Magnetic moments of TmCr2B2 (Cmcm)

The starting structure is that of Cr2IrB2 (Cmcm), with Ir replaced by Tm.

VASP relaxed the atoms and the lattice in PBE, with PBE PAW potentials (B, Cr_pv, Tm_3), a 520 eV cutoff, Gaussian smearing of 0.1 eV and 9×9×2 k-points along the computed cell's own vectors. The spins are collinear and spin–orbit coupling is left out, so no moment has an orbital part. An atom's moment is the part within a sphere round it, so the atoms' moments needn't add up to the cell's. In a test, such moments on V to Ni lay typically 0.2 to 0.4 μB from measured ordered moments. In a test, a search of spin orders like the one below ended with antiparallel spins for three in four known antiferromagnets, and with parallel ones for seven in eight ferromagnets.

Computing times, on virtual CPUs of a shared Intel Xeon server
Method | k-points | Work | Runs | Total CPU time
PBE (VASP) | 9×9×2 | 1 cell of 20 atoms, relaxed | 8 | 11 h
A total includes any relaxation, mostly from another method's geometry, and further runs for band edges, spin states, other properties or references, whose cells and meshes can differ.

The atoms moved far, or the cell changed much in shape, as it relaxed. So its bonds may not be those of the starting structure. The 4f electrons of Tm are frozen in the core, as in Tm³⁺, so no computed moment includes theirs. By Hund's rules the free ion has 7 μB, from spin and orbit together, and a crystal's field can lower that. The PBE formation energy is against the pure elements, each relaxed by the same method, and has no fitted corrections. In a test on known compounds, such values lay typically 0.05 eV per atom from measured enthalpies, and over 0.18 in one case of ten. It doesn't show whether the crystal is stable against other compounds.

The crystal is orthorhombic (Cmcm). Its 20-atom cell in extended XYZ format, in Å:
20
Lattice="1.5325 -6.1726 0 1.5325 6.1726 0 0 0 12.8375" pbc="T T T"
B 1.533 -3.516 11.354
B 1.533 -3.516 7.902
B 1.533 3.516 1.483
B 1.533 -1.99 10.556
B 1.533 1.99 2.282
B 1.533 -1.99 8.701
B 1.533 3.516 4.936
B 1.533 1.99 4.137
Cr 1.533 -3.845 5.712
Cr 1.533 -5.297 3.209
Cr 1.533 5.297 9.628
Cr 1.533 2.793 9.628
Cr 1.533 -2.793 3.209
Cr 1.533 3.845 7.125
Cr 1.533 3.845 12.131
Cr 1.533 -3.845 0.706
Tm 1.533 0.571 11.509
Tm 1.533 0.571 7.747
Tm 1.533 -0.571 5.091
Tm 1.533 -0.571 1.328

Spin moments in μB, without the 4f electrons of Tm, in the same order of atoms:
PBE: 0.02 0.02 −0.02 0.02 −0.02 0.02 −0.02 −0.02 −0.06 0.79 −0.79 −0.91 0.91 0.06 0.06 −0.06 −0.07 −0.07 0.07 0.07

Property | Method and value
Net spin moment of the 20-atom cell, without the 4f electrons of Tm | PBE gives 0.00 μB
Formation energy | PBE gives −0.120 eV/atom
Volume | PBE gives 12.14 Å³ per atom

In PBE the state given has antiparallel spins that cancel, and no gap or one of under 0.1 eV. Its spins started with sizes of 3 μB on some of the Cr. The crystal was first relaxed from a start with parallel spins, and two other patterns of signs were then tried at that geometry. The lower lay 2 meV per atom of Cr below the first state, so it was relaxed in its turn and is the one given. The first had parallel spins, with a net moment of 4.05 μB for this cell. So small a difference leaves the true order open. The relaxation kept the symmetry of the atoms and their starting spins. Any distortions of under 0.02 Å were then averaged out.